Computed properties of CaAl3Zn (I4mm)

This crystal was modelled from CaMg3Zn (I4mm) by replacing Mg by Al.

How was it computed?
Structure relaxed by r2SCAN in our DFT code. Relaxed separately: PBEsol (our DFT code).

Computing times, on virtual CPUs of a shared AMD EPYC server
Method | k-points | One run
r2SCAN (our DFT code) | 8×8×8 | 26 s on 1 CPU
PBEsol (our DFT code) | 8×8×8 | 20 s on 1 CPU
LAK (VASP) | 8×8×8 | not given
HSE06 (our DFT code) | 7×7×7 | 60 s on 2 CPUs
One run is the wall time to compute the 5-atom cell from scratch, at fixed geometry with those k-points, plus any analysis of its bands, orbitals and charges, which differs between methods.

The plasma energy is the unscreened one, from the bands' slopes on the Fermi surface, which was sampled on a fine grid of its own, and not on the k-mesh. It is not the plasmon's energy, which is shifted by transitions between bands. Among metals that have been measured, Drude fits to optical data mostly come within 10% of such values for simple and noble metals. They are up to about 40% lower for transition metals and their compounds, and lower still for strongly correlated ones. The mean over directions is a root mean square, and can be far from the value in any one direction: here the values in the basal plane and along c differ by a factor of up to 2.2. The resistivity is only the part that phonons cause in a perfect, ordered crystal, by the Boltzmann equation with harmonic phonons and no thermal expansion. In tests, half of 74 compounds measured 1.1 to 2 times r2SCAN's value, or 1.2 to 2.1 times PBEsol's, in part from their defects. A quarter measured more, carbides often several times as much, and a few about a third less than was computed. The mean over directions is the inverse of the mean conductivity, and is near a polycrystal's value.

Where are the atoms?
{"space_group": "I4mm (No. 107)", "abc_angstrom": [4.162, 4.162, 11.38], "angles": [90, 90, 90], "sites": [["Al", "2a", 0, 0, 0.6272], ["Al", "4b", 0, 0.5, 0.2737], ["Ca", "2a", 0, 0, 0.0164], ["Zn", "2a", 0, 0, 0.4091]]}

What does the calculation predict?
Property | r2SCAN | PBEsol
Formation energy (eV/atom) | −0.315 | −0.272
Volume per atom (Å³) | 19.71 | 19.41
Resistivity from phonons at 300 K (mean over directions), in μΩ cm | 10.6 | 10.3
Drude plasma energy (mean over directions), in eV | 4.79 | 4.66

It has no band gap in r2SCAN. It has none in HSE06 either.

What is known of its stability?
At 0 K, r2SCAN finds no imaginary vibration in a supercell of 135 atoms.